Relaxed structures: MnFe2Al

In MnFe2Al, one Fe atom in 16 was replaced by Co, Zn or Mo. All runs used one cell of 32 atoms, in which the atoms and the lattice relaxed.

Co substituting for Fe in MnFe2Al (Fm-3m), 1 in 16, spin-polarized, not the ground state, relaxed in PBEsol:
{"group": "F-43m", "cell": {"a": 11.204}, "sites": [["Al", "16e", 0.1246, 0.1246, 0.1246], ["Al", "16e", 0.1249, 0.1249, 0.6249], ["Co", "4a", 0, 0, 0], ["Fe", "4b", 0, 0, 0.5], ["Fe", "4c", 0.25, 0.25, 0.25], ["Fe", "4d", 0.25, 0.25, 0.75], ["Fe", "24f", 0, 0, 0.2499], ["Fe", "24g", 0.0002, 0.25, 0.25], ["Mn", "16e", 0.1251, 0.1251, 0.3749], ["Mn", "16e", 0.1256, 0.1256, 0.8744]]}

Zn substituting for Fe in MnFe2Al (Fm-3m), 1 in 16, spin-polarized, not the ground state, relaxed in PBEsol:
{"group": "F-43m", "cell": {"a": 11.244}, "sites": [["Al", "16e", 0.1249, 0.1249, 0.6249], ["Al", "16e", 0.127, 0.127, 0.127], ["Fe", "4b", 0, 0, 0.5], ["Fe", "4c", 0.25, 0.25, 0.25], ["Fe", "4d", 0.25, 0.25, 0.75], ["Fe", "24f", 0, 0, 0.2508], ["Fe", "24g", 0.0002, 0.25, 0.25], ["Mn", "16e", 0.1248, 0.1248, 0.3752], ["Mn", "16e", 0.1266, 0.1266, 0.8734], ["Zn", "4a", 0, 0, 0]]}

Mo substituting for Fe in MnFe2Al (Fm-3m), 1 in 16, spin-polarized, not the ground state, relaxed in PBEsol:
{"group": "F-43m", "cell": {"a": 11.273}, "sites": [["Al", "16e", 0.1252, 0.1252, 0.6252], ["Al", "16e", 0.1295, 0.1295, 0.1295], ["Fe", "4b", 0, 0, 0.5], ["Fe", "4c", 0.25, 0.25, 0.25], ["Fe", "4d", 0.25, 0.25, 0.75], ["Fe", "24f", 0, 0, 0.2525], ["Fe", "24g", 0.0008, 0.25, 0.75], ["Mn", "16e", 0.1242, 0.1242, 0.3758], ["Mn", "16e", 0.1259, 0.1259, 0.8741], ["Mo", "4a", 0, 0, 0]]}
